Relaxed structures: HfZrO4

Hydrostatic pressure was applied to HfZrO4. The atoms and the lattice relaxed at each pressure.

HfZrO4 (Pc), at 4 GPa, relaxed in r2SCAN (VASP):
{"group": "Pc", "cell": {"a": 5.074, "b": 5.195, "c": 5.222, "beta": 98.97}, "sites": [["Hf", "2a", 0.7221, 0.2911, 0.2923], ["O", "2a", 0.0758, 0.1018, 0.3278], ["O", "2a", 0.449, 0.4903, 0.9835], ["O", "2a", 0.5566, 0.0089, 0.0189], ["O", "2a", 0.9204, 0.4033, 0.667], ["Zr", "2a", 0.276, 0.2094, 0.7106]]}

HfZrO4 (Pc), at 4 GPa, relaxed in PBE (CP2K):
{"group": "Pc", "cell": {"a": 5.115, "b": 5.212, "c": 5.271, "beta": 99.01}, "sites": [["Hf", "2a", 0.7235, 0.2916, 0.2922], ["O", "2a", 0.0717, 0.096, 0.3331], ["O", "2a", 0.451, 0.4915, 0.9817], ["O", "2a", 0.5555, 0.0083, 0.0209], ["O", "2a", 0.923, 0.4105, 0.6606], ["Zr", "2a", 0.2754, 0.2093, 0.7115]]}

HfZrO4 (Pc), at 8 GPa, relaxed in r2SCAN (VASP):
{"group": "Pc", "cell": {"a": 5.022, "b": 5.193, "c": 5.138, "beta": 98.3}, "sites": [["Hf", "2a", 0.722, 0.2898, 0.2911], ["O", "2a", 0.0835, 0.1156, 0.3152], ["O", "2a", 0.4477, 0.4888, 0.987], ["O", "2a", 0.5582, 0.0101, 0.0157], ["O", "2a", 0.9131, 0.3897, 0.6789], ["Zr", "2a", 0.2756, 0.2105, 0.7121]]}

HfZrO4 (Pc), at 8 GPa, relaxed in PBEsol (Quantum ESPRESSO):
{"group": "Pc", "cell": {"a": 5.003, "b": 5.191, "c": 5.113, "beta": 98.27}, "sites": [["Hf", "2a", 0.7215, 0.2901, 0.2906], ["O", "2a", 0.0864, 0.118, 0.3133], ["O", "2a", 0.4457, 0.4884, 0.9874], ["O", "2a", 0.5579, 0.0103, 0.0141], ["O", "2a", 0.9124, 0.3852, 0.6825], ["Zr", "2a", 0.2761, 0.2096, 0.712]]}

HfZrO4 (Pc), at 8 GPa, relaxed in PBE (CP2K):
{"group": "Pc", "cell": {"a": 5.057, "b": 5.213, "c": 5.174, "beta": 98.3}, "sites": [["Hf", "2a", 0.723, 0.2899, 0.2913], ["O", "2a", 0.0815, 0.1144, 0.3164], ["O", "2a", 0.4492, 0.4892, 0.9868], ["O", "2a", 0.5577, 0.0097, 0.0168], ["O", "2a", 0.9136, 0.3928, 0.6759], ["Zr", "2a", 0.2749, 0.2107, 0.7129]]}

HfZrO4 (Pc), at 12 GPa, relaxed in r2SCAN (VASP):
{"group": "Pc", "cell": {"a": 4.975, "b": 5.189, "c": 5.06, "beta": 97.55}, "sites": [["Hf", "2a", 0.7224, 0.2886, 0.2893], ["O", "2a", 0.0899, 0.1262, 0.3048], ["O", "2a", 0.4468, 0.488, 0.9898], ["O", "2a", 0.5591, 0.0108, 0.0133], ["O", "2a", 0.9069, 0.3793, 0.6885], ["Zr", "2a", 0.275, 0.2116, 0.7144]]}

HfZrO4 (Pc), at 12 GPa, relaxed in PBEsol (Quantum ESPRESSO):
{"group": "Pc", "cell": {"a": 4.955, "b": 5.187, "c": 5.032, "beta": 97.45}, "sites": [["Hf", "2a", 0.7221, 0.2889, 0.2886], ["O", "2a", 0.0931, 0.1285, 0.3031], ["O", "2a", 0.4448, 0.4877, 0.99], ["O", "2a", 0.5588, 0.0112, 0.0117], ["O", "2a", 0.9058, 0.3747, 0.6921], ["Zr", "2a", 0.2754, 0.2108, 0.7144]]}

HfZrO4 (Pc), at 12 GPa, relaxed in PBE (CP2K):
{"group": "Pc", "cell": {"a": 5.008, "b": 5.206, "c": 5.091, "beta": 97.55}, "sites": [["Hf", "2a", 0.7234, 0.2885, 0.2896], ["O", "2a", 0.0883, 0.1258, 0.3053], ["O", "2a", 0.4485, 0.4884, 0.9897], ["O", "2a", 0.5588, 0.0105, 0.0139], ["O", "2a", 0.9069, 0.3812, 0.6865], ["Zr", "2a", 0.2742, 0.2119, 0.715]]}

HfZrO4 (Pc), at 16 GPa, relaxed in r2SCAN (VASP):
{"group": "Pc", "cell": {"a": 4.936, "b": 5.182, "c": 4.985, "beta": 96.76}, "sites": [["Hf", "2a", 0.7232, 0.2875, 0.2871], ["O", "2a", 0.0953, 0.1345, 0.2956], ["O", "2a", 0.4464, 0.4878, 0.9922], ["O", "2a", 0.5595, 0.0111, 0.0113], ["O", "2a", 0.9016, 0.3711, 0.6965], ["Zr", "2a", 0.274, 0.2126, 0.7173]]}

HfZrO4 (Pc), at 16 GPa, relaxed in PBEsol (Quantum ESPRESSO):
{"group": "Pc", "cell": {"a": 4.916, "b": 5.18, "c": 4.953, "beta": 96.58}, "sites": [["Hf", "2a", 0.7232, 0.2878, 0.286], ["O", "2a", 0.0988, 0.1367, 0.2941], ["O", "2a", 0.4444, 0.4877, 0.9924], ["O", "2a", 0.5591, 0.0114, 0.0098], ["O", "2a", 0.9001, 0.3665, 0.7003], ["Zr", "2a", 0.2743, 0.2119, 0.7175]]}

HfZrO4 (Pc), at 16 GPa, relaxed in PBE (CP2K):
{"group": "Pc", "cell": {"a": 4.967, "b": 5.198, "c": 5.013, "beta": 96.73}, "sites": [["Hf", "2a", 0.7241, 0.2873, 0.2872], ["O", "2a", 0.0941, 0.1347, 0.2958], ["O", "2a", 0.4481, 0.488, 0.9923], ["O", "2a", 0.5593, 0.0108, 0.0118], ["O", "2a", 0.9013, 0.3726, 0.6949], ["Zr", "2a", 0.2731, 0.213, 0.7179]]}
